Sc2Te3 (C2/m)

The starting structure is a calculated one from the Alexandria database (agm002238536).

Method
Structure relaxed by HSE06 in our DFT code. Also run on that structure: r2SCAN+SOC (our DFT code). Relaxed separately: r2SCAN (our DFT code) and the machine-learned potential PET-MAD-S 1.6.

Computing times, on virtual CPUs of a shared AMD EPYC server
Method | k-points | One run
HSE06 (our DFT code) | 5×5×5 | 69 s on 8 CPUs
HSE06 (VASP) | 2×2×2 | not given
r2SCAN (our DFT code) | 5×5×5 | 92 s on 1 CPU
MS1 (VASP) | 5×5×5 | not given
r2SCAN+SOC (our DFT code) | 5×5×5 | 70 s on 4 CPUs
HSEsol (our DFT code) | 2×2×2 | 62 s on 1 CPU
PET-MAD-S 1.6 | n/a | under 1 s on 1 CPU
One run is the wall time to compute the 10-atom cell from scratch, at fixed geometry with those k-points, plus any analysis of its bands, orbitals and charges, which differs between methods. Semilocal runs correct the energies, forces and stresses of HSE06 (VASP) and HSEsol (our DFT code) for a coarse k-mesh, and a single run's time leaves them out.

The density of states is a broadened average over interpolated bands, and can be 20% or more from the value at the Fermi level itself.

Structure
The crystal is monoclinic (C2/m). Its primitive cell in extended XYZ format, in Å:
10
Lattice="3.576 -6.1904 -0.0002 3.576 6.1904 -0.0002 -2.407 0 6.7848" pbc="T T T"
Sc 0 0 0
Sc 2.373 0 3.392
Sc 3.576 -2.032 0
Sc 3.576 2.032 0
Te -0.004 0 5.067
Te 4.749 0 1.718
Te 3.545 -2.048 5.104
Te 1.201 2.048 1.681
Te 1.201 -2.048 1.681
Te 3.545 2.048 5.104

Stability
At 0 K, PBEsol in our DFT code finds no imaginary vibration at the zone centre.

Properties
Property | Method and value
Band gap (eV) | HSE06 gives 0.63, r2SCAN gives 0.31, r2SCAN+SOC gives 0.00
Formation energy (eV/atom) | HSE06 gives −1.468, r2SCAN gives −1.457, PET-MAD-S 1.6 gives −1.458
Volume per atom (Å³) | HSE06 gives 30.04, r2SCAN gives 30.28, PET-MAD-S 1.6 gives 30.15
Bulk modulus (GPa) | PET-MAD-S 1.6 gives 40
Density of states at E_F (states/eV per atom) | r2SCAN+SOC gives 0.05
Shear modulus (GPa) | PET-MAD-S 1.6 gives 28
Debye temperature from elasticity (K) | PET-MAD-S 1.6 gives 247
Highest phonon at Γ (cm⁻¹) | PET-MAD-S 1.6 gives 267

In HSE06 the gap is indirect; the valence edge is mainly Te p; the conduction edge is mainly Sc d.